Relaxed structures: WRh2Al

In WRh2Al, a fraction x of the Rh atoms was replaced by Ir. Every composition used one cell of 8 atoms with 4 of these sites, and the atoms and the lattice relaxed.

WRh2Al (P4/mmm), relaxed in r2SCAN+D3(BJ)-ATM (our DFT code):
{"group": "P4/mmm", "cell": {"a": 2.816, "c": 6.96}, "sites": [["Al", "1d", 0.5, 0.5, 0.5], ["Rh", "2g", 0, 0, 0.27], ["W", "1c", 0.5, 0.5, 0]]}

WRh2Al (P4/mmm), relaxed in MS-PBEl (VASP):
{"group": "P4/mmm", "cell": {"a": 2.82, "c": 6.981}, "sites": [["Al", "1d", 0.5, 0.5, 0.5], ["Rh", "2g", 0, 0, 0.2685], ["W", "1c", 0.5, 0.5, 0]]}

W2IrRh3Al2 (I4mm), relaxed in PBEsol (our DFT code):
{"group": "I4mm", "cell": {"a": 3.983, "c": 13.952}, "sites": [["Al", "4b", 0, 0.5, 0.2508], ["Ir", "2a", 0, 0, 0.1319], ["Rh", "2a", 0, 0, 0.3658], ["Rh", "2a", 0, 0, 0.635], ["Rh", "2a", 0, 0, 0.8657], ["W", "4b", 0, 0.5, 0]]}

W2IrRh3Al2 (I4mm), relaxed in LDA (VASP):
{"group": "I4mm", "cell": {"a": 3.966, "c": 13.877}, "sites": [["Al", "4b", 0, 0.5, 0.2509], ["Ir", "2a", 0, 0, 0.1323], ["Rh", "2a", 0, 0, 0.3655], ["Rh", "2a", 0, 0, 0.6351], ["Rh", "2a", 0, 0, 0.8654], ["W", "4b", 0, 0.5, 0.4999]]}

W2IrRh3Al2 (I4mm), relaxed in HSE06 (our DFT code):
{"group": "I4mm", "cell": {"a": 3.979, "c": 13.934}, "sites": [["Al", "4b", 0, 0.5, 0.2508], ["Ir", "2a", 0, 0, 0.133], ["Rh", "2a", 0, 0, 0.3643], ["Rh", "2a", 0, 0, 0.6364], ["Rh", "2a", 0, 0, 0.8643], ["W", "4b", 0, 0.5, 0.0002]]}

WIrRhAl (I4/mmm), relaxed in PBEsol (our DFT code):
{"group": "I4/mmm", "cell": {"a": 3.988, "c": 13.988}, "sites": [["Al", "4d", 0, 0.5, 0.25], ["Ir", "4e", 0, 0, 0.1323], ["Rh", "4e", 0, 0, 0.365], ["W", "4c", 0, 0.5, 0]]}

WIrRhAl (I4/mmm), relaxed in LDA (VASP):
{"group": "I4/mmm", "cell": {"a": 3.972, "c": 13.923}, "sites": [["Al", "4d", 0, 0.5, 0.25], ["Ir", "4e", 0, 0, 0.1327], ["Rh", "4e", 0, 0, 0.3649], ["W", "4c", 0, 0.5, 0]]}

WIrRhAl (I4/mmm), relaxed in r2SCAN+D3(BJ)-ATM (our DFT code):
{"group": "I4/mmm", "cell": {"a": 3.995, "c": 13.969}, "sites": [["Al", "4d", 0, 0.5, 0.25], ["Ir", "4e", 0, 0, 0.1332], ["Rh", "4e", 0, 0, 0.364], ["W", "4c", 0, 0.5, 0]]}

WIrRhAl (I4/mmm), relaxed in MS-PBEl (VASP):
{"group": "I4/mmm", "cell": {"a": 3.994, "c": 14.009}, "sites": [["Al", "4d", 0, 0.5, 0.25], ["Ir", "4e", 0, 0, 0.1322], ["Rh", "4e", 0, 0, 0.3647], ["W", "4c", 0, 0.5, 0]]}

WIrRhAl (I4/mmm), relaxed in HSE06 (our DFT code):
{"group": "I4/mmm", "cell": {"a": 3.986, "c": 13.959}, "sites": [["Al", "4d", 0, 0.5, 0.25], ["Ir", "4e", 0, 0, 0.1334], ["Rh", "4e", 0, 0, 0.3635], ["W", "4c", 0, 0.5, 0]]}

W2Ir3RhAl2 (I4mm), relaxed in PBEsol (our DFT code):
{"group": "I4mm", "cell": {"a": 3.994, "c": 14.009}, "sites": [["Al", "4b", 0, 0.5, 0.2508], ["Ir", "2a", 0, 0, 0.1327], ["Ir", "2a", 0, 0, 0.3675], ["Ir", "2a", 0, 0, 0.6332], ["Rh", "2a", 0, 0, 0.8649], ["W", "4b", 0, 0.5, 0]]}

W2Ir3RhAl2 (I4mm), relaxed in LDA (VASP):
{"group": "I4mm", "cell": {"a": 3.981, "c": 13.948}, "sites": [["Al", "4b", 0, 0.5, 0.2509], ["Ir", "2a", 0, 0, 0.133], ["Ir", "2a", 0, 0, 0.3671], ["Ir", "2a", 0, 0, 0.6335], ["Rh", "2a", 0, 0, 0.8648], ["W", "4b", 0, 0.5, 0.4999]]}

W2Ir3RhAl2 (I4mm), relaxed in HSE06 (our DFT code):
{"group": "I4mm", "cell": {"a": 3.993, "c": 13.973}, "sites": [["Al", "4b", 0, 0.5, 0.2509], ["Ir", "2a", 0, 0, 0.1341], ["Ir", "2a", 0, 0, 0.3662], ["Ir", "2a", 0, 0, 0.6344], ["Rh", "2a", 0, 0, 0.8633], ["W", "4b", 0, 0.5, 0.0001]]}

WIr2Al (P4/mmm), relaxed in r2SCAN (our DFT code):
{"group": "P4/mmm", "cell": {"a": 2.838, "c": 7.022}, "sites": [["Al", "1d", 0.5, 0.5, 0.5], ["Ir", "2g", 0, 0, 0.268], ["W", "1c", 0.5, 0.5, 0]]}

WIr2Al (P4/mmm), relaxed in LDA (VASP):
{"group": "P4/mmm", "cell": {"a": 2.82, "c": 6.994}, "sites": [["Al", "1d", 0.5, 0.5, 0.5], ["Ir", "2g", 0, 0, 0.2669], ["W", "1c", 0.5, 0.5, 0]]}

WIr2Al (P4/mmm), relaxed in r2SCAN+D3(BJ)-ATM (our DFT code):
{"group": "P4/mmm", "cell": {"a": 2.833, "c": 7.006}, "sites": [["Al", "1d", 0.5, 0.5, 0.5], ["Ir", "2g", 0, 0, 0.2683], ["W", "1c", 0.5, 0.5, 0]]}

WIr2Al (P4/mmm), relaxed in MS-PBEl (VASP):
{"group": "P4/mmm", "cell": {"a": 2.829, "c": 7.027}, "sites": [["Al", "1d", 0.5, 0.5, 0.5], ["Ir", "2g", 0, 0, 0.266], ["W", "1c", 0.5, 0.5, 0]]}

WIr2Al (P4/mmm), relaxed in HSE06 (our DFT code):
{"group": "P4/mmm", "cell": {"a": 2.827, "c": 7.002}, "sites": [["Al", "1d", 0.5, 0.5, 0.5], ["Ir", "2g", 0, 0, 0.269], ["W", "1c", 0.5, 0.5, 0]]}
